Relaxed structures: MgAgCl3

Films of MgAgCl3 with (10-10) faces were cut to different thicknesses. Each has the bulk's composition, and bare surfaces. Indices refer to the conventional cell of the ordered crystal (P-31m). The in-plane lattice was held at the bulk's, and all atoms relaxed.

The (10-10) surface of MgAgCl3 (P-31m), 5.7 Å film, relaxed in r2SCAN (VASP):
10
Lattice="6.6045 0 0 0 6.0835 0 0 0 17.2562" pbc="T T F"
Cl 1.777 1.31 6.329
Cl 4.827 4.773 6.329
Mg 0 0 7
Ag 2.793 1.434 8.628
Cl 5.492 1.442 8.628
Cl 1.113 4.641 8.628
Ag 3.812 4.65 8.628
Mg 0 0 10.256
Cl 1.777 1.31 10.927
Cl 4.827 4.773 10.927

The (10-10) surface of MgAgCl3 (P-31m), 5.7 Å film, relaxed in PBEsol (GPAW):
10
Lattice="6.5531 0 0 0 6.015 0 0 0 17.2562" pbc="T T F"
Cl 1.79 1.313 6.355
Cl 4.763 4.702 6.355
Mg 0 0 7.017
Ag 2.763 1.381 8.628
Cl 5.422 1.452 8.628
Cl 1.131 4.563 8.628
Ag 3.79 4.634 8.628
Mg 0 0 10.239
Cl 1.79 1.313 10.901
Cl 4.763 4.702 10.901

The (10-10) surface of MgAgCl3 (P-31m), 11.4 Å film, relaxed in r2SCAN (VASP):
20
Lattice="6.6045 0 0 0 6.0835 0 0 0 22.9313" pbc="T T F"
Cl 1.733 1.228 6.225
Cl 4.871 4.855 6.225
Mg 0 0 7.147
Ag 3.108 1.478 8.256
Ag 3.496 4.605 8.256
Cl 5.618 1.461 8.765
Cl 0.986 4.623 8.765
Cl 2.071 1.404 10.629
Cl 4.533 4.679 10.629
Mg 0 0 10.671
Mg 3.302 0 12.26
Cl 5.373 1.404 12.302
Cl 1.231 4.679 12.302
Cl 2.316 1.461 14.167
Cl 4.288 4.623 14.167
Ag 6.41 1.478 14.675
Ag 0.194 4.605 14.675
Mg 3.302 0 15.784
Cl 5.035 1.228 16.706
Cl 1.569 4.855 16.706

The (10-10) surface of MgAgCl3 (P-31m), 11.4 Å film, relaxed in PBEsol (GPAW):
20
Lattice="6.5531 0 0 0 6.015 0 0 0 22.9313" pbc="T T F"
Cl 1.745 1.245 6.274
Cl 4.809 4.77 6.274
Mg 0 0 7.177
Ag 3.091 1.449 8.29
Ag 3.462 4.566 8.29
Cl 5.558 1.467 8.789
Cl 0.995 4.548 8.789
Cl 2.057 1.408 10.621
Cl 4.496 4.607 10.621
Mg 0 0 10.674
Mg 3.277 0 12.257
Cl 5.333 1.408 12.31
Cl 1.22 4.607 12.31
Cl 2.282 1.467 14.142
Cl 4.271 4.548 14.142
Ag 6.367 1.449 14.641
Ag 0.186 4.566 14.641
Mg 3.277 0 15.754
Cl 5.021 1.245 16.657
Cl 1.532 4.77 16.657

The (10-10) surface of MgAgCl3 (P-31m), 17.0 Å film, relaxed in r2SCAN (VASP):
30
Lattice="6.6045 0 0 0 6.0835 0 0 0 28.6063" pbc="T T F"
Cl 1.75 1.242 6.202
Cl 4.855 4.841 6.202
Mg 0 0 7.072
Ag 3.06 1.476 8.287
Ag 3.544 4.608 8.287
Cl 5.611 1.45 8.698
Cl 0.994 4.634 8.698
Mg 0 0 10.576
Cl 2.072 1.405 10.661
Cl 4.532 4.679 10.661
Cl 5.353 1.428 12.177
Cl 1.251 4.656 12.177
Mg 3.302 0 12.363
Cl 2.507 1.423 14.303
Ag 0.036 1.52 14.303
Ag 6.568 4.564 14.303
Cl 4.097 4.66 14.303
Mg 3.302 0 16.243
Cl 5.353 1.428 16.43
Cl 1.251 4.656 16.43
Cl 2.072 1.405 17.945
Cl 4.532 4.679 17.945
Mg 0 0 18.03
Cl 5.611 1.45 19.909
Cl 0.994 4.634 19.909
Ag 3.06 1.476 20.32
Ag 3.544 4.608 20.32
Mg 0 0 21.534
Cl 1.75 1.242 22.404
Cl 4.855 4.841 22.404

The (10-10) surface of MgAgCl3 (P-31m), 17.0 Å film, relaxed in PBEsol (GPAW):
30
Lattice="6.5531 0 0 0 6.015 0 0 0 28.6063" pbc="T T F"
Cl 1.764 1.255 6.273
Cl 4.79 4.76 6.273
Mg 0 0 7.122
Ag 3.049 1.445 8.337
Ag 3.504 4.57 8.337
Cl 5.552 1.459 8.739
Cl 1.001 4.556 8.739
Mg 0 0 10.598
Cl 2.062 1.403 10.67
Cl 4.491 4.612 10.67
Cl 5.316 1.436 12.199
Cl 1.238 4.579 12.199
Mg 3.277 0 12.376
Cl 2.47 1.421 14.303
Ag 0.028 1.484 14.303
Ag 6.525 4.531 14.303
Cl 4.083 4.594 14.303
Mg 3.277 0 16.231
Cl 5.316 1.436 16.407
Cl 1.238 4.579 16.407
Cl 2.062 1.403 17.936
Cl 4.491 4.612 17.936
Mg 0 0 18.009
Cl 5.552 1.459 19.867
Cl 1.001 4.556 19.867
Ag 3.049 1.445 20.27
Ag 3.504 4.57 20.27
Mg 0 0 21.484
Cl 1.764 1.255 22.333
Cl 4.79 4.76 22.333

The (10-10) surface of MgAgCl3 (P-31m), 22.7 Å film, relaxed in r2SCAN (VASP):
40
Lattice="6.6045 0 0 0 6.0835 0 0 0 34.2814" pbc="T T F"
Cl 1.748 1.239 6.172
Cl 4.856 4.845 6.172
Mg 0 0 7.051
Ag 3.069 1.477 8.249
Ag 3.536 4.607 8.249
Cl 5.613 1.452 8.676
Cl 0.991 4.632 8.676
Mg 0 0 10.557
Cl 2.074 1.403 10.623
Cl 4.53 4.68 10.623
Cl 5.363 1.423 12.165
Cl 1.241 4.66 12.165
Mg 3.302 0 12.316
Cl 2.495 1.422 14.25
Cl 4.11 4.662 14.25
Ag 0.013 1.519 14.323
Ag 6.591 4.565 14.323
Mg 3.302 0 16.162
Cl 5.35 1.427 16.456
Cl 1.255 4.657 16.456
Cl 2.047 1.427 17.825
Cl 4.557 4.657 17.825
Mg 0 0 18.119
Cl 5.797 1.422 20.032
Ag 3.316 1.519 19.958
Ag 3.289 4.565 19.958
Cl 0.807 4.662 20.032
Mg 0 0 21.965
Cl 2.061 1.423 22.116
Cl 4.544 4.66 22.116
Mg 3.302 0 23.725
Cl 5.377 1.403 23.658
Cl 1.228 4.68 23.658
Cl 2.311 1.452 25.606
Cl 4.294 4.632 25.606
Ag 6.371 1.477 26.033
Ag 0.233 4.607 26.033
Mg 3.302 0 27.23
Cl 5.05 1.239 28.109
Cl 1.554 4.845 28.109

The (10-10) surface of MgAgCl3 (P-31m), 22.7 Å film, relaxed in PBEsol (GPAW):
40
Lattice="6.5531 0 0 0 6.015 0 0 0 34.2814" pbc="T T F"
Cl 1.761 1.253 6.266
Cl 4.792 4.762 6.266
Mg 0 0 7.123
Ag 3.055 1.445 8.323
Ag 3.498 4.57 8.323
Cl 5.554 1.46 8.739
Cl 0.999 4.554 8.739
Mg 0 0 10.6
Cl 2.063 1.403 10.655
Cl 4.491 4.612 10.655
Cl 5.325 1.431 12.21
Cl 1.228 4.584 12.21
Mg 3.277 0 12.351
Cl 2.461 1.423 14.269
Ag 0.01 1.483 14.34
Ag 6.543 4.532 14.34
Cl 4.092 4.592 14.269
Mg 3.277 0 16.169
Cl 5.316 1.429 16.45
Cl 1.237 4.586 16.45
Cl 2.04 1.429 17.832
Cl 4.513 4.586 17.832
Mg 0 0 18.112
Ag 3.286 1.483 19.942
Ag 3.267 4.532 19.942
Cl 5.737 1.423 20.012
Cl 0.816 4.592 20.012
Mg 0 0 21.931
Cl 2.048 1.431 22.072
Cl 4.505 4.584 22.072
Cl 5.339 1.403 23.626
Cl 1.214 4.612 23.626
Mg 3.277 0 23.682
Cl 2.277 1.46 25.543
Cl 4.276 4.554 25.543
Ag 6.331 1.445 25.958
Ag 0.222 4.57 25.958
Mg 3.277 0 27.159
Cl 5.038 1.253 28.015
Cl 1.515 4.762 28.015
